Relaxed structures: Zn2SnGeN4

In Zn2SnGeN4, a fraction x of the Sn atoms was replaced by Si. Every composition used one cell of 16 atoms with 2 of these sites, and the atoms and the lattice relaxed.

Zn2SnGeN4 (Pc), relaxed in PBE+D3(BJ) (VASP):
{"group": "Pc", "cell": {"a": 5.372, "b": 6.629, "c": 5.673, "beta": 90.07}, "sites": [["Ge", "2a", 0.0008, 0.3827, 0.9161], ["N", "2a", 0.352, 0.3823, 0.9146], ["N", "2a", 0.3788, 0.1285, 0.4229], ["N", "2a", 0.8834, 0.3911, 0.5966], ["N", "2a", 0.8876, 0.1419, 0.0644], ["Sn", "2a", 0.4991, 0.1336, 0.0805], ["Zn", "2a", 0.5004, 0.3795, 0.5863], ["Zn", "2a", 0.9998, 0.1303, 0.4186]]}

Zn2SnGeN4 (Pc), relaxed in PBE (SIESTA):
{"group": "Pc", "cell": {"a": 5.415, "b": 6.707, "c": 5.726, "beta": 90.0}, "sites": [["Ge", "2a", 0.999, 0.3827, 0.0834], ["N", "2a", 0.1112, 0.1422, 0.9359], ["N", "2a", 0.1161, 0.3916, 0.4028], ["N", "2a", 0.6214, 0.129, 0.5768], ["N", "2a", 0.6483, 0.383, 0.0856], ["Sn", "2a", 0.5012, 0.134, 0.9204], ["Zn", "2a", 0.0006, 0.1316, 0.5812], ["Zn", "2a", 0.5001, 0.3795, 0.4139]]}

Zn4SnSiGe2N8 (P1), relaxed in PBEsol (Quantum ESPRESSO):
16
Lattice="5.2068 0.0037 -0.0005 -0.0046 -6.4451 0.0151 0.0081 0.0129 -5.4998" pbc="T T T"
Si 2.586 -5.581 -5.06
N 4.357 -5.511 -5.144
N 4.642 -2.512 -4.966
Zn 2.603 -2.442 -5.034
N 2.022 -5.59 -3.412
Zn 5.206 -5.598 -3.267
Ge 0.02 -2.458 -3.181
N 1.868 -2.44 -3.162
N 4.665 -0.879 -2.368
Zn 2.609 -4.041 -2.265
Sn 2.608 -0.754 -2.304
N 4.631 -3.941 -2.204
N 1.867 -4.195 -0.365
Ge 5.193 -4.047 -0.423
Zn 5.206 -0.792 -0.39
N 2.033 -0.638 -0.339

Zn4SnSiGe2N8 (P1), relaxed in PBE+D3(BJ) (VASP):
16
Lattice="5.2375 0.0037 -0.0008 -0.0046 -6.4887 0.0165 0.0085 0.0141 -5.5359" pbc="T T T"
N 4.371 -5.554 -5.172
Si 2.601 -5.621 -5.092
Zn 2.615 -2.456 -5.068
N 4.667 -2.521 -5.004
N 2.036 -5.629 -3.443
Zn 5.237 -5.637 -3.292
Ge 0.02 -2.472 -3.2
N 1.89 -2.454 -3.179
N 4.693 -0.875 -2.377
Zn 2.622 -4.072 -2.281
Sn 2.623 -0.752 -2.319
N 4.655 -3.977 -2.223
N 1.888 -4.232 -0.362
Ge 5.224 -4.08 -0.423
Zn 0 -0.797 -0.39
N 2.047 -0.634 -0.34

Zn4SnSiGe2N8 (P1), relaxed in PBE (SIESTA):
16
Lattice="5.2795 0.004 -0.0005 -0.0049 -6.558 0.0169 0.0082 0.0145 -5.5793" pbc="T T T"
N 4.412 -5.609 -5.215
Si 2.621 -5.678 -5.136
Zn 2.637 -2.484 -5.106
N 4.707 -2.551 -5.038
N 2.051 -5.684 -3.467
Zn 5.279 -5.695 -3.312
Ge 0.02 -2.5 -3.221
N 1.899 -2.485 -3.206
N 4.736 -0.889 -2.398
Zn 2.643 -4.113 -2.303
Sn 2.643 -0.764 -2.343
N 4.693 -4.014 -2.237
N 1.899 -4.273 -0.368
Ge 5.264 -4.122 -0.423
Zn 5.276 -0.805 -0.388
N 2.063 -0.643 -0.341

Zn2SiGeN4 (Pc), relaxed in PBE+D3(BJ) (VASP):
{"group": "Pc", "cell": {"a": 5.137, "b": 6.371, "c": 5.361, "beta": 90.01}, "sites": [["Ge", "2a", 0.0004, 0.3714, 0.5731], ["N", "2a", 0.3665, 0.3495, 0.5531], ["N", "2a", 0.4, 0.0943, 0.1093], ["N", "2a", 0.8401, 0.1377, 0.4309], ["N", "2a", 0.8944, 0.3845, 0.9064], ["Si", "2a", 0.4999, 0.121, 0.4236], ["Zn", "2a", 0.0022, 0.1195, 0.086], ["Zn", "2a", 0.4985, 0.3691, 0.9176]]}

Zn2SiGeN4 (Pc), relaxed in PBE (SIESTA):
{"group": "Pc", "cell": {"a": 5.172, "b": 6.433, "c": 5.403, "beta": 90.01}, "sites": [["Ge", "2a", 0.0003, 0.3718, 0.9276], ["N", "2a", 0.3656, 0.3504, 0.9464], ["N", "2a", 0.3999, 0.0946, 0.3906], ["N", "2a", 0.8417, 0.1386, 0.0686], ["N", "2a", 0.895, 0.3855, 0.5948], ["Si", "2a", 0.4997, 0.1215, 0.0754], ["Zn", "2a", 0.0011, 0.1202, 0.4147], ["Zn", "2a", 0.4987, 0.3693, 0.5819]]}
